Relaxed structures: Y2PtZn

Films of Y2PtZn with (110) faces were cut to different thicknesses. Each has the bulk's composition, and bare surfaces. The in-plane lattice was held at the bulk's, and all atoms relaxed.

The (110) surface of Y2PtZn (P4/mmm), 5.0 Å film, relaxed in PBE:
8
Lattice="7.0188 0 0 0 5.0286 0 0 0 15.5139" pbc="T T F"
Y 1.831 2.514 6.489
Y 5.188 2.514 6.489
Zn 0 0 6.602
Pt 3.509 0 6.785
Pt 3.509 2.514 8.729
Zn 0 2.514 8.912
Y 1.831 0 9.024
Y 5.188 0 9.024

The (110) surface of Y2PtZn (P4/mmm), 5.0 Å film, relaxed in r2SCAN:
8
Lattice="6.9952 0 0 0 5.0022 0 0 0 15.5139" pbc="T T F"
Y 1.827 2.501 6.478
Y 5.169 2.501 6.478
Zn 0 0 6.643
Pt 3.498 0 6.806
Pt 3.498 2.501 8.708
Zn 0 2.501 8.871
Y 1.827 0 9.036
Y 5.169 0 9.036

The (110) surface of Y2PtZn (P4/mmm), 7.5 Å film, relaxed in PBE:
12
Lattice="7.0188 0 0 0 5.0286 0 0 0 18.0279" pbc="T T F"
Y 1.83 2.514 6.519
Y 5.189 2.514 6.519
Zn 0 0 6.573
Pt 3.509 0 6.716
Y 1.814 0 9.014
Y 5.205 0 9.014
Zn 0 2.514 9.014
Pt 3.509 2.514 9.014
Pt 3.509 0 11.311
Zn 0 0 11.455
Y 1.83 2.514 11.509
Y 5.189 2.514 11.509

The (110) surface of Y2PtZn (P4/mmm), 7.5 Å film, relaxed in r2SCAN:
12
Lattice="6.9952 0 0 0 5.0022 0 0 0 18.0279" pbc="T T F"
Y 1.821 2.501 6.521
Y 5.174 2.501 6.521
Zn 0 0 6.598
Pt 3.498 0 6.74
Y 1.808 0 9.014
Y 5.187 0 9.014
Zn 0 2.501 9.014
Pt 3.498 2.501 9.014
Pt 3.498 0 11.288
Zn 0 0 11.43
Y 1.821 2.501 11.507
Y 5.174 2.501 11.507

The (110) surface of Y2PtZn (P4/mmm), 10.1 Å film, relaxed in PBE:
16
Lattice="7.0188 0 0 0 5.0286 0 0 0 20.5418" pbc="T T F"
Y 1.827 2.514 6.494
Y 5.191 2.514 6.494
Zn 0 0 6.614
Pt 3.509 0 6.761
Zn 0 2.514 8.935
Pt 3.509 2.514 8.866
Y 1.813 0 9.052
Y 5.206 0 9.052
Y 1.813 2.514 11.49
Y 5.206 2.514 11.49
Zn 0 0 11.607
Pt 3.509 0 11.676
Pt 3.509 2.514 13.781
Zn 0 2.514 13.928
Y 1.827 0 14.048
Y 5.191 0 14.048

The (110) surface of Y2PtZn (P4/mmm), 10.1 Å film, relaxed in r2SCAN:
16
Lattice="6.9952 0 0 0 5.0022 0 0 0 20.5418" pbc="T T F"
Y 1.819 2.501 6.498
Y 5.176 2.501 6.498
Zn 0 0 6.645
Pt 3.498 0 6.794
Zn 0 2.501 8.922
Pt 3.498 2.501 8.865
Y 1.806 0 9.066
Y 5.189 0 9.066
Y 1.806 2.501 11.476
Y 5.189 2.501 11.476
Zn 0 0 11.619
Pt 3.498 0 11.677
Pt 3.498 2.501 13.748
Zn 0 2.501 13.897
Y 1.819 0 14.044
Y 5.176 0 14.044

The (110) surface of Y2PtZn (P4/mmm), 12.6 Å film, relaxed in PBE:
20
Lattice="7.0188 0 0 0 5.0286 0 0 0 23.0557" pbc="T T F"
Y 1.83 2.514 6.516
Y 5.189 2.514 6.516
Zn 0 0 6.59
Pt 3.509 0 6.749
Pt 3.509 2.514 8.921
Y 1.815 0 9.047
Y 5.203 0 9.047
Zn 0 2.514 9.004
Zn 0 0 11.528
Pt 3.509 0 11.528
Y 1.814 2.514 11.528
Y 5.205 2.514 11.528
Y 1.815 0 14.009
Y 5.203 0 14.009
Zn 0 2.514 14.052
Pt 3.509 2.514 14.135
Pt 3.509 0 16.307
Zn 0 0 16.465
Y 1.83 2.514 16.54
Y 5.189 2.514 16.54

The (110) surface of Y2PtZn (P4/mmm), 12.6 Å film, relaxed in r2SCAN:
20
Lattice="6.9952 0 0 0 5.0022 0 0 0 23.0557" pbc="T T F"
Y 1.821 2.501 6.528
Y 5.174 2.501 6.528
Zn 0 0 6.63
Pt 3.498 0 6.784
Pt 3.498 2.501 8.931
Zn 0 2.501 8.997
Y 1.811 0 9.061
Y 5.185 0 9.061
Zn 0 0 11.528
Pt 3.498 0 11.528
Y 1.809 2.501 11.528
Y 5.186 2.501 11.528
Y 1.811 0 13.994
Y 5.185 0 13.994
Zn 0 2.501 14.059
Pt 3.498 2.501 14.124
Pt 3.498 0 16.272
Zn 0 0 16.425
Y 1.821 2.501 16.527
Y 5.174 2.501 16.527
